Relaxed structures: Mg3Zn3S2Se4

A uniaxial stress strained Mg3Zn3S2Se4 along [010]. Positive strain is tensile. Indices refer to the conventional cell of the ordered crystal (Cm). The atoms and the rest of the lattice relaxed, so that the only stress is the imposed one.

Mg3Zn3S2Se4 (Cm), -1% uniaxial strain along [010], relaxed in HSE06:
{"group": "Cm", "cell": {"a": 15.012, "b": 4.02, "c": 9.664, "beta": 104.98}, "sites": [["Mg", "2a", 0.0557, 0, 0.616], ["Mg", "2a", 0.2205, 0.5, 0.9442], ["Mg", "2a", 0.2704, 0.5, 0.5466], ["S", "2a", 0.0708, 0.5, 0.7663], ["S", "2a", 0.1752, 0, 0.4827], ["Se", "2a", 0.0154, 0.5, 0.1507], ["Se", "2a", 0.2359, 0, 0.1079], ["Se", "2a", 0.3528, 0.5, 0.8177], ["Se", "2a", 0.4026, 0.5, 0.4242], ["Zn", "2a", 0.1109, 0, 0.2322], ["Zn", "2a", 0.3902, 0, 0.2736], ["Zn", "2a", 0.4513, 0, 0.886]]}

Mg3Zn3S2Se4 (Cm), -1% uniaxial strain along [010], relaxed in PBEsol:
{"group": "Cm", "cell": {"a": 14.911, "b": 3.988, "c": 9.599, "beta": 104.99}, "sites": [["Mg", "2a", 0.0548, 0, 0.6162], ["Mg", "2a", 0.2213, 0.5, 0.945], ["Mg", "2a", 0.2703, 0.5, 0.5457], ["S", "2a", 0.0704, 0.5, 0.768], ["S", "2a", 0.1739, 0, 0.481], ["Se", "2a", 0.0154, 0.5, 0.1505], ["Se", "2a", 0.2358, 0, 0.1105], ["Se", "2a", 0.3543, 0.5, 0.8183], ["Se", "2a", 0.4024, 0.5, 0.4216], ["Zn", "2a", 0.1104, 0, 0.2322], ["Zn", "2a", 0.3905, 0, 0.2724], ["Zn", "2a", 0.452, 0, 0.887]]}

Mg3Zn3S2Se4 (Cm), -1% uniaxial strain along [010], relaxed in r2SCAN:
{"group": "Cm", "cell": {"a": 14.971, "b": 4.004, "c": 9.636, "beta": 105.06}, "sites": [["Mg", "2a", 0.0554, 0, 0.6159], ["Mg", "2a", 0.2209, 0.5, 0.9447], ["Mg", "2a", 0.2707, 0.5, 0.5462], ["S", "2a", 0.0705, 0.5, 0.7671], ["S", "2a", 0.1747, 0, 0.4818], ["Se", "2a", 0.0153, 0.5, 0.1508], ["Se", "2a", 0.2358, 0, 0.109], ["Se", "2a", 0.3533, 0.5, 0.8182], ["Se", "2a", 0.4025, 0.5, 0.423], ["Zn", "2a", 0.1108, 0, 0.232], ["Zn", "2a", 0.3903, 0, 0.273], ["Zn", "2a", 0.4516, 0, 0.8866]]}

Mg3Zn3S2Se4 (Cm), +1% uniaxial strain along [010], relaxed in HSE06:
{"group": "Cm", "cell": {"a": 14.935, "b": 4.101, "c": 9.601, "beta": 105.17}, "sites": [["Mg", "2a", 0.0551, 0, 0.6164], ["Mg", "2a", 0.2203, 0.5, 0.9444], ["Mg", "2a", 0.2698, 0.5, 0.5472], ["S", "2a", 0.07, 0.5, 0.7634], ["S", "2a", 0.1766, 0, 0.485], ["Se", "2a", 0.017, 0.5, 0.153], ["Se", "2a", 0.2349, 0, 0.1047], ["Se", "2a", 0.3545, 0.5, 0.8199], ["Se", "2a", 0.4014, 0.5, 0.4214], ["Zn", "2a", 0.1109, 0, 0.2328], ["Zn", "2a", 0.3898, 0, 0.2737], ["Zn", "2a", 0.4513, 0, 0.8864]]}

Mg3Zn3S2Se4 (Cm), +1% uniaxial strain along [010], relaxed in PBEsol:
{"group": "Cm", "cell": {"a": 14.832, "b": 4.068, "c": 9.534, "beta": 105.18}, "sites": [["Mg", "2a", 0.054, 0, 0.6164], ["Mg", "2a", 0.2211, 0.5, 0.9451], ["Mg", "2a", 0.2697, 0.5, 0.5465], ["S", "2a", 0.0696, 0.5, 0.7648], ["S", "2a", 0.1755, 0, 0.4835], ["Se", "2a", 0.0171, 0.5, 0.1529], ["Se", "2a", 0.2348, 0, 0.1071], ["Se", "2a", 0.3562, 0.5, 0.8206], ["Se", "2a", 0.401, 0.5, 0.4185], ["Zn", "2a", 0.1104, 0, 0.2329], ["Zn", "2a", 0.39, 0, 0.2725], ["Zn", "2a", 0.4522, 0, 0.8875]]}

Mg3Zn3S2Se4 (Cm), +1% uniaxial strain along [010], relaxed in r2SCAN:
{"group": "Cm", "cell": {"a": 14.896, "b": 4.085, "c": 9.573, "beta": 105.26}, "sites": [["Mg", "2a", 0.0548, 0, 0.6162], ["Mg", "2a", 0.2207, 0.5, 0.9448], ["Mg", "2a", 0.2701, 0.5, 0.5468], ["S", "2a", 0.0697, 0.5, 0.7641], ["S", "2a", 0.1762, 0, 0.4842], ["Se", "2a", 0.0169, 0.5, 0.1531], ["Se", "2a", 0.2348, 0, 0.1057], ["Se", "2a", 0.355, 0.5, 0.8204], ["Se", "2a", 0.4013, 0.5, 0.4201], ["Zn", "2a", 0.1108, 0, 0.2326], ["Zn", "2a", 0.3899, 0, 0.2731], ["Zn", "2a", 0.4517, 0, 0.887]]}

Mg3Zn3S2Se4 (Cm), +2% uniaxial strain along [010], relaxed in HSE06:
{"group": "Cm", "cell": {"a": 14.894, "b": 4.141, "c": 9.569, "beta": 105.27}, "sites": [["Mg", "2a", 0.0547, 0, 0.6165], ["Mg", "2a", 0.2202, 0.5, 0.9444], ["Mg", "2a", 0.2695, 0.5, 0.5476], ["S", "2a", 0.0696, 0.5, 0.7619], ["S", "2a", 0.1774, 0, 0.4862], ["Se", "2a", 0.0179, 0.5, 0.1542], ["Se", "2a", 0.2344, 0, 0.103], ["Se", "2a", 0.3554, 0.5, 0.821], ["Se", "2a", 0.4007, 0.5, 0.4199], ["Zn", "2a", 0.111, 0, 0.2332], ["Zn", "2a", 0.3896, 0, 0.2737], ["Zn", "2a", 0.4514, 0, 0.8867]]}

Mg3Zn3S2Se4 (Cm), +2% uniaxial strain along [010], relaxed in PBEsol:
{"group": "Cm", "cell": {"a": 14.791, "b": 4.109, "c": 9.501, "beta": 105.29}, "sites": [["Mg", "2a", 0.0536, 0, 0.6165], ["Mg", "2a", 0.221, 0.5, 0.945], ["Mg", "2a", 0.2695, 0.5, 0.5469], ["S", "2a", 0.0692, 0.5, 0.7631], ["S", "2a", 0.1763, 0, 0.4849], ["Se", "2a", 0.018, 0.5, 0.1543], ["Se", "2a", 0.2342, 0, 0.1053], ["Se", "2a", 0.3571, 0.5, 0.8218], ["Se", "2a", 0.4003, 0.5, 0.4168], ["Zn", "2a", 0.1105, 0, 0.2334], ["Zn", "2a", 0.3898, 0, 0.2725], ["Zn", "2a", 0.4523, 0, 0.8878]]}

Mg3Zn3S2Se4 (Cm), +2% uniaxial strain along [010], relaxed in r2SCAN:
{"group": "Cm", "cell": {"a": 14.856, "b": 4.125, "c": 9.541, "beta": 105.37}, "sites": [["Mg", "2a", 0.0544, 0, 0.6163], ["Mg", "2a", 0.2206, 0.5, 0.9448], ["Mg", "2a", 0.2698, 0.5, 0.5472], ["S", "2a", 0.0692, 0.5, 0.7626], ["S", "2a", 0.177, 0, 0.4854], ["Se", "2a", 0.0177, 0.5, 0.1544], ["Se", "2a", 0.2342, 0, 0.104], ["Se", "2a", 0.3559, 0.5, 0.8216], ["Se", "2a", 0.4006, 0.5, 0.4186], ["Zn", "2a", 0.1108, 0, 0.233], ["Zn", "2a", 0.3896, 0, 0.2731], ["Zn", "2a", 0.4518, 0, 0.8873]]}

Mg3Zn3S2Se4 (Cm), +2% uniaxial strain along [010], other dimensions held, relaxed in HSE06:
{"group": "Cm", "cell": {"a": 14.974, "b": 4.141, "c": 9.633, "beta": 105.07}, "sites": [["Mg", "2a", 0.0548, 0, 0.6164], ["Mg", "2a", 0.2201, 0.5, 0.9446], ["Mg", "2a", 0.2696, 0.5, 0.5474], ["S", "2a", 0.0699, 0.5, 0.7628], ["S", "2a", 0.177, 0, 0.4852], ["Se", "2a", 0.0174, 0.5, 0.1535], ["Se", "2a", 0.2349, 0, 0.1041], ["Se", "2a", 0.3549, 0.5, 0.8203], ["Se", "2a", 0.4012, 0.5, 0.4206], ["Zn", "2a", 0.1109, 0, 0.233], ["Zn", "2a", 0.3896, 0, 0.2738], ["Zn", "2a", 0.4513, 0, 0.8867]]}

Mg3Zn3S2Se4 (Cm), +2% uniaxial strain along [010], other dimensions held, relaxed in PBEsol:
{"group": "Cm", "cell": {"a": 14.872, "b": 4.109, "c": 9.567, "beta": 105.08}, "sites": [["Mg", "2a", 0.0537, 0, 0.6164], ["Mg", "2a", 0.2209, 0.5, 0.9453], ["Mg", "2a", 0.2696, 0.5, 0.5466], ["S", "2a", 0.0695, 0.5, 0.7641], ["S", "2a", 0.1758, 0, 0.4837], ["Se", "2a", 0.0175, 0.5, 0.1534], ["Se", "2a", 0.2348, 0, 0.1065], ["Se", "2a", 0.3566, 0.5, 0.8211], ["Se", "2a", 0.4008, 0.5, 0.4176], ["Zn", "2a", 0.1105, 0, 0.2331], ["Zn", "2a", 0.3899, 0, 0.2726], ["Zn", "2a", 0.4521, 0, 0.8878]]}

Mg3Zn3S2Se4 (Cm), +2% uniaxial strain along [010], other dimensions held, relaxed in r2SCAN:
{"group": "Cm", "cell": {"a": 14.934, "b": 4.125, "c": 9.605, "beta": 105.16}, "sites": [["Mg", "2a", 0.0545, 0, 0.6162], ["Mg", "2a", 0.2205, 0.5, 0.9451], ["Mg", "2a", 0.2699, 0.5, 0.547], ["S", "2a", 0.0696, 0.5, 0.7635], ["S", "2a", 0.1766, 0, 0.4844], ["Se", "2a", 0.0173, 0.5, 0.1536], ["Se", "2a", 0.2347, 0, 0.1051], ["Se", "2a", 0.3555, 0.5, 0.8208], ["Se", "2a", 0.401, 0.5, 0.4193], ["Zn", "2a", 0.1108, 0, 0.2328], ["Zn", "2a", 0.3897, 0, 0.2732], ["Zn", "2a", 0.4517, 0, 0.8873]]}
